Relaxed structures: GaAl3N3As

Films of GaAl3N3As with (11-20) faces were cut to different thicknesses. Each has the bulk's composition, and bare surfaces. Indices refer to the conventional cell of the ordered crystal (P3m1). The in-plane lattice was held at the bulk's, and all atoms relaxed.

GaAl3N3As (P3m1), relaxed in r2SCAN+D3(BJ)-ATM:
{"group": "P3m1", "cell": {"a": 3.301, "c": 11.064}, "sites": [["Al", "1b", "1/3", "2/3", 0.9542], ["Al", "1c", "2/3", "1/3", 0.2886], ["Al", "1c", "2/3", "1/3", 0.7356], ["As", "1c", "2/3", "1/3", 0.0681], ["Ga", "1b", "1/3", "2/3", 0.5116], ["N", "1b", "1/3", "2/3", 0.3334], ["N", "1b", "1/3", "2/3", 0.7836], ["N", "1c", "2/3", "1/3", 0.5648]]}

The (11-20) surface of GaAl3N3As (P3m1), 4.9 Å film, relaxed in r2SCAN:
24
Lattice="11.0925 0 0 0 5.7341 0 0 0 16.273" pbc="T T F"
As 10.432 4.509 5.812
Al 0.434 0.798 6.399
N 2.214 0.895 6.645
N 4.745 4.811 6.595
N 7.379 0.94 6.657
Al 8.208 5.055 6.733
Ga 5.549 0.747 6.755
Al 2.97 4.995 6.783
Al 2.801 1.931 8.136
As 10.322 1.871 8.136
N 4.766 1.966 8.136
Al 7.893 1.995 8.136
N 2.229 3.831 8.136
Ga 5.445 3.827 8.136
N 7.507 3.899 8.136
Al 0.298 3.985 8.136
Ga 5.549 0.747 9.518
Al 2.97 4.995 9.49
Al 8.208 5.055 9.54
N 2.214 0.895 9.628
N 7.379 0.94 9.616
N 4.745 4.811 9.678
Al 0.434 0.798 9.874
As 10.432 4.509 10.461

The (11-20) surface of GaAl3N3As (P3m1), 4.9 Å film, relaxed in PBEsol:
24
Lattice="11.286 0 0 0 5.6674 0 0 0 16.273" pbc="T T F"
As 10.616 4.421 5.818
Al 0.448 0.791 6.396
N 2.243 0.894 6.633
N 7.494 0.945 6.639
N 4.819 4.749 6.586
Al 8.375 5.013 6.741
Ga 5.659 0.733 6.758
Al 3.033 4.94 6.787
As 10.476 1.828 8.136
Al 2.852 1.903 8.136
N 4.845 1.937 8.136
Al 8.014 1.978 8.136
N 2.265 3.779 8.136
Ga 5.538 3.787 8.136
N 7.626 3.867 8.136
Al 0.317 3.954 8.136
Ga 5.659 0.733 9.515
Al 3.033 4.94 9.486
Al 8.375 5.013 9.532
N 2.243 0.894 9.64
N 7.494 0.945 9.634
N 4.819 4.749 9.687
Al 0.448 0.791 9.877
As 10.616 4.421 10.455

The (11-20) surface of GaAl3N3As (P3m1), 4.9 Å film, relaxed in r2SCAN+D3(BJ)-ATM:
24
Lattice="11.0667 0 0 0 5.7171 0 0 0 16.273" pbc="T T F"
As 10.409 4.488 5.812
Al 0.432 0.798 6.395
N 2.21 0.896 6.643
N 4.736 4.793 6.592
N 7.363 0.942 6.655
Al 8.191 5.042 6.732
Ga 5.534 0.747 6.754
Al 2.962 4.978 6.782
Al 2.793 1.926 8.136
As 10.296 1.859 8.136
N 4.754 1.96 8.136
Al 7.874 1.991 8.136
N 2.221 3.82 8.136
Ga 5.434 3.816 8.136
N 7.492 3.891 8.136
Al 0.295 3.973 8.136
Ga 5.534 0.747 9.519
Al 2.962 4.978 9.491
Al 8.191 5.042 9.541
N 2.21 0.896 9.63
N 7.363 0.942 9.618
N 4.736 4.793 9.681
Al 0.432 0.798 9.878
As 10.409 4.488 10.461

The (11-20) surface of GaAl3N3As (P3m1), 6.5 Å film, relaxed in r2SCAN:
32
Lattice="11.0925 0 0 0 5.7341 0 0 0 17.9095" pbc="T T F"
As 10.417 4.537 5.61
Al 0.405 0.758 6.384
N 4.748 4.845 6.628
N 2.172 0.867 6.73
N 7.411 0.873 6.794
Al 8.287 5.018 6.827
Ga 5.583 0.74 6.884
Al 2.993 5.01 6.877
Al 0.369 3.941 7.831
Al 2.814 1.945 8.098
As 10.354 1.892 8.094
Al 7.928 1.995 8.145
N 2.26 3.819 8.11
Ga 5.45 3.811 8.053
N 7.457 3.866 8.101
N 4.767 1.957 8.151
N 2.26 0.952 9.799
N 7.457 0.999 9.808
Al 2.814 4.812 9.812
N 4.767 4.824 9.758
As 10.354 4.759 9.816
Al 7.928 4.862 9.765
Ga 5.45 0.944 9.857
Al 0.369 1.074 10.078
Al 2.993 2.143 11.033
Ga 5.583 3.607 11.026
Al 8.287 2.151 11.082
N 7.411 3.74 11.116
N 2.172 3.734 11.18
N 4.748 1.978 11.282
Al 0.405 3.625 11.525
As 10.417 1.67 12.299

The (11-20) surface of GaAl3N3As (P3m1), 6.5 Å film, relaxed in PBEsol:
32
Lattice="11.286 0 0 0 5.6674 0 0 0 17.9095" pbc="T T F"
As 10.607 4.45 5.614
Al 0.415 0.757 6.375
N 4.82 4.784 6.627
N 2.196 0.866 6.719
N 7.533 0.876 6.773
Ga 5.7 0.725 6.883
Al 3.055 4.956 6.882
Al 8.467 4.975 6.85
Al 0.391 3.901 7.835
Al 2.87 1.917 8.1
N 4.847 1.926 8.147
As 10.509 1.853 8.102
Al 8.05 1.978 8.148
N 2.298 3.772 8.119
Ga 5.543 3.77 8.061
N 7.569 3.834 8.104
N 2.298 0.939 9.791
Ga 5.543 0.936 9.848
N 7.569 1 9.805
As 10.509 4.686 9.808
Al 2.87 4.75 9.809
N 4.847 4.759 9.762
Al 8.05 4.812 9.762
Al 0.391 1.067 10.075
Al 3.055 2.122 11.028
Ga 5.7 3.558 11.026
Al 8.467 2.141 11.059
N 7.533 3.71 11.137
N 2.196 3.7 11.191
N 4.82 1.95 11.283
Al 0.415 3.591 11.534
As 10.607 1.616 12.295

The (11-20) surface of GaAl3N3As (P3m1), 6.5 Å film, relaxed in r2SCAN+D3(BJ)-ATM:
32
Lattice="11.0667 0 0 0 5.7171 0 0 0 17.9095" pbc="T T F"
As 10.394 4.516 5.613
Al 0.402 0.758 6.383
N 4.738 4.826 6.624
N 2.167 0.868 6.729
N 7.396 0.875 6.79
Al 8.27 5.004 6.83
Ga 5.569 0.738 6.882
Al 2.985 4.993 6.876
Al 0.368 3.929 7.833
Al 2.807 1.939 8.101
As 10.328 1.883 8.096
Al 7.909 1.991 8.146
N 2.255 3.809 8.114
Ga 5.437 3.8 8.055
N 7.44 3.857 8.104
N 4.756 1.949 8.154
N 2.255 0.95 9.796
N 7.44 0.999 9.805
As 10.328 4.742 9.814
Al 2.807 4.798 9.809
N 4.756 4.808 9.755
Al 7.909 4.85 9.764
Ga 5.437 0.942 9.854
Al 0.368 1.071 10.077
Al 2.985 2.135 11.034
Ga 5.569 3.597 11.028
Al 8.27 2.145 11.08
N 7.396 3.734 11.119
N 2.167 3.726 11.181
N 4.738 1.967 11.285
Al 0.402 3.617 11.527
As 10.394 1.658 12.296

The (11-20) surface of GaAl3N3As (P3m1), 8.2 Å film, relaxed in r2SCAN:
40
Lattice="11.0925 0 0 0 5.7341 0 0 0 19.546" pbc="T T F"
As 10.434 4.517 5.564
Al 0.455 0.751 6.255
N 2.2 0.867 6.718
N 4.758 4.819 6.657
N 7.417 0.857 6.8
Ga 5.596 0.716 6.877
Al 3.005 5.004 6.889
Al 8.315 5.01 6.859
Al 0.364 3.932 7.799
As 10.336 1.891 7.877
Al 2.831 1.935 8.123
N 2.258 3.818 8.149
Ga 5.449 3.815 8.125
N 4.768 1.956 8.152
Al 7.928 1.975 8.176
N 7.463 3.855 8.175
N 2.321 0.986 9.773
Ga 5.382 0.976 9.773
N 7.382 1.028 9.773
Al 0.421 1.063 9.773
Al 2.833 4.791 9.773
N 4.782 4.784 9.773
As 10.371 4.751 9.773
Al 7.892 4.865 9.773
Al 2.831 1.935 11.423
N 4.768 1.956 11.394
Al 7.928 1.975 11.37
N 2.258 3.818 11.397
Ga 5.449 3.815 11.421
N 7.463 3.855 11.371
As 10.336 1.891 11.669
Al 0.364 3.932 11.747
Ga 5.596 0.716 12.669
N 7.417 0.857 12.746
Al 3.005 5.004 12.657
Al 8.315 5.01 12.687
N 2.2 0.867 12.828
N 4.758 4.819 12.889
Al 0.455 0.751 13.291
As 10.434 4.517 13.982

The (11-20) surface of GaAl3N3As (P3m1), 8.2 Å film, relaxed in PBEsol:
40
Lattice="11.286 0 0 0 5.6674 0 0 0 19.546" pbc="T T F"
As 10.629 4.424 5.575
Al 0.465 0.755 6.24
N 2.222 0.869 6.712
N 4.829 4.763 6.653
N 7.543 0.86 6.783
Ga 5.715 0.704 6.877
Al 3.065 4.953 6.893
Al 8.499 4.969 6.883
Al 0.387 3.891 7.803
As 10.492 1.842 7.891
Al 2.89 1.911 8.122
N 4.848 1.929 8.147
Ga 5.544 3.774 8.124
Al 8.052 1.96 8.179
N 2.295 3.771 8.155
N 7.578 3.822 8.174
Al 0.454 1.046 9.773
N 2.367 0.972 9.773
Ga 5.47 0.966 9.773
N 7.485 1.025 9.773
Al 2.895 4.731 9.773
N 4.862 4.722 9.773
As 10.528 4.673 9.773
Al 8.006 4.817 9.773
Al 2.89 1.911 11.424
N 4.848 1.929 11.399
Al 8.052 1.96 11.367
N 2.295 3.771 11.391
Ga 5.544 3.774 11.422
N 7.578 3.822 11.372
As 10.492 1.842 11.655
Al 0.387 3.891 11.743
Ga 5.715 0.704 12.669
Al 3.065 4.953 12.653
Al 8.499 4.969 12.663
N 2.222 0.869 12.834
N 7.543 0.86 12.763
N 4.829 4.763 12.893
Al 0.465 0.755 13.306
As 10.629 4.424 13.971

The (11-20) surface of GaAl3N3As (P3m1), 8.2 Å film, relaxed in r2SCAN+D3(BJ)-ATM:
40
Lattice="11.0667 0 0 0 5.7171 0 0 0 19.546" pbc="T T F"
As 10.412 4.497 5.569
Al 0.451 0.752 6.256
N 2.195 0.868 6.72
N 4.748 4.801 6.656
N 7.403 0.858 6.8
Ga 5.582 0.715 6.877
Al 2.996 4.988 6.89
Al 8.299 4.995 6.863
Al 0.362 3.921 7.803
As 10.31 1.882 7.883
Al 2.824 1.931 8.126
Ga 5.436 3.804 8.127
N 4.757 1.95 8.155
Al 7.909 1.97 8.18
N 2.252 3.808 8.154
N 7.447 3.845 8.178
N 2.317 0.983 9.773
Ga 5.368 0.973 9.773
N 7.364 1.025 9.773
Al 0.422 1.059 9.773
As 10.344 4.734 9.773
Al 2.827 4.776 9.773
N 4.772 4.77 9.773
Al 7.873 4.852 9.773
Al 2.824 1.931 11.42
N 4.757 1.95 11.391
Al 7.909 1.97 11.366
N 2.252 3.808 11.392
Ga 5.436 3.804 11.419
N 7.447 3.845 11.368
As 10.31 1.882 11.663
Al 0.362 3.921 11.743
Ga 5.582 0.715 12.669
N 7.403 0.858 12.746
Al 2.996 4.988 12.656
Al 8.299 4.995 12.683
N 2.195 0.868 12.826
N 4.748 4.801 12.89
Al 0.451 0.752 13.29
As 10.412 4.497 13.977
